Relaxed structures: VAl3

The amount of Mn in VAl3 was varied, by putting it in place of one Al atom (site 1 of 2) in cells of 36, 20 and 8 atoms. In each cell the atoms and the lattice relaxed.

Mn substituting for Al (site 1 of 2) in VAl3 (I4/mmm), 3.7% Mn, spin-polarized, relaxed in r2SCAN (our DFT code):
{"group": "I4/mmm", "cell": {"a": 11.258, "c": 8.223}, "sites": [["Al", "4d", 0, 0.5, 0.25], ["Al", "8h", 0.1649, 0.1649, 0], ["Al", "8j", 0, 0.3334, 0.5], ["Al", "16k", 0.1667, 0.3333, 0.25], ["Al", "16n", 0, 0.1657, 0.2563], ["Mn", "2b", 0, 0, 0.5], ["V", "2a", 0, 0, 0], ["V", "8h", 0.1708, 0.1708, 0.5], ["V", "8i", 0, 0.3332, 0]]}

Mn substituting for Al (site 1 of 2) in VAl3 (I4/mmm), 3.7% Mn, spin-polarized, relaxed in PBEsol (VASP):
{"group": "I4/mmm", "cell": {"a": 11.229, "c": 8.211}, "sites": [["Al", "4d", 0, 0.5, 0.25], ["Al", "8h", 0.1647, 0.1647, 0.5], ["Al", "8i", 0, 0.3334, 0], ["Al", "16k", 0.1667, 0.3333, 0.25], ["Al", "16n", 0, 0.1652, 0.2429], ["Mn", "2a", 0, 0, 0], ["V", "2b", 0, 0, 0.5], ["V", "8h", 0.1697, 0.1697, 0], ["V", "8j", 0, 0.3332, 0.5]]}

Mn substituting for Al (site 1 of 2) in VAl3 (I4/mmm), 3.7% Mn, spin-polarized, relaxed in HSE06 (our DFT code):
{"group": "I4/mmm", "cell": {"a": 11.24, "c": 8.249}, "sites": [["Al", "4d", 0, 0.5, 0.25], ["Al", "8h", 0.1651, 0.1651, 0], ["Al", "8j", 0, 0.3334, 0.5], ["Al", "16k", 0.1667, 0.3333, 0.25], ["Al", "16n", 0, 0.1663, 0.2554], ["Mn", "2b", 0, 0, 0.5], ["V", "2a", 0, 0, 0], ["V", "8h", 0.1712, 0.1712, 0.5], ["V", "8i", 0, 0.3333, 0]]}

Mn substituting for Al (site 1 of 2) in VAl3 (I4/mmm), 6.67% Mn, spin-polarized, relaxed in r2SCAN (our DFT code):
{"group": "I4/m", "cell": {"a": 8.413, "c": 8.199}, "sites": [["Al", "4d", 0, 0.5, 0.25], ["Al", "8h", 0.101, 0.298, 0.5], ["Al", "16i", 0.0996, 0.8011, 0.2442], ["Mn", "2a", 0, 0, 0], ["V", "2b", 0, 0, 0.5], ["V", "8h", 0.1028, 0.3074, 0]]}

Mn substituting for Al (site 1 of 2) in VAl3 (I4/mmm), 6.67% Mn, spin-polarized, relaxed in PBEsol (VASP):
{"group": "I4/m", "cell": {"a": 8.379, "c": 8.171}, "sites": [["Al", "4d", 0, 0.5, 0.25], ["Al", "8h", 0.1004, 0.2976, 0.5], ["Al", "16i", 0.0995, 0.8016, 0.2435], ["Mn", "2a", 0, 0, 0], ["V", "2b", 0, 0, 0.5], ["V", "8h", 0.1014, 0.3052, 0]]}

Mn substituting for Al (site 1 of 2) in VAl3 (I4/mmm), 6.67% Mn, spin-polarized, relaxed in HSE06 (our DFT code):
{"group": "I4/m", "cell": {"a": 8.405, "c": 8.239}, "sites": [["Al", "4d", 0, 0.5, 0.25], ["Al", "8h", 0.1008, 0.2982, 0.5], ["Al", "16i", 0.0997, 0.8005, 0.2451], ["Mn", "2a", 0, 0, 0], ["V", "2b", 0, 0, 0.5], ["V", "8h", 0.1034, 0.3079, 0]]}

Mn substituting for Al (site 1 of 2) in VAl3 (I4/mmm), 16.7% Mn, spin-polarized, relaxed in r2SCAN (our DFT code):
8
Lattice="1.9087 1.9087 -4.03 -1.9087 -1.9087 -4.03 -3.8165 3.8165 0" pbc="T T T"
Mn 0 0 -4.03
V -1.908 1.908 -4.03
Al -1.896 -0.012 -2.015
Al -3.829 1.92 -2.015
Al 0.012 1.896 -2.015
Al -1.92 3.829 -2.015
V 0 0 0
Al -1.908 1.908 0

Mn substituting for Al (site 1 of 2) in VAl3 (I4/mmm), 16.7% Mn, spin-polarized, relaxed in PBEsol (VASP):
8
Lattice="1.8834 1.8834 -4.0116 -1.8834 -1.8834 -4.0116 -3.7375 3.7375 0" pbc="T T T"
Mn 0 0 -4.012
V -1.869 1.869 -4.012
Al -1.862 -0.022 -2.006
Al -3.759 1.876 -2.006
Al 0.022 1.862 -2.006
Al -1.876 3.759 -2.006
V 0 0 0
Al -1.869 1.869 0

Mn substituting for Al (site 1 of 2) in VAl3 (I4/mmm), 16.7% Mn, spin-polarized, relaxed in LDA (Quantum ESPRESSO) (doubtful):
8
Lattice="1.8407 1.8407 -3.9449 -1.8407 -1.8407 -3.9449 -3.6885 3.6885 0" pbc="T T T"
Mn 0 0 -3.945
V -1.844 1.844 -3.945
Al -1.821 -0.019 -1.972
Al 0.019 1.821 -1.972
Al -3.708 1.867 -1.972
Al -1.867 3.708 -1.972
V 0 0 0
Al -1.844 1.844 0

Mn substituting for Al (site 1 of 2) in VAl3 (I4/mmm), 16.7% Mn, spin-polarized, relaxed in HSE06 (our DFT code):
8
Lattice="1.9118 1.9118 -4.0572 -1.9118 -1.9118 -4.0572 -3.8285 3.8285 0" pbc="T T T"
Mn 0 0 -4.057
V -1.914 1.914 -4.057
Al -1.902 -0.009 -2.029
Al -3.838 1.926 -2.029
Al 0.009 1.902 -2.029
Al -1.926 3.838 -2.029
V 0 0 0
Al -1.914 1.914 0
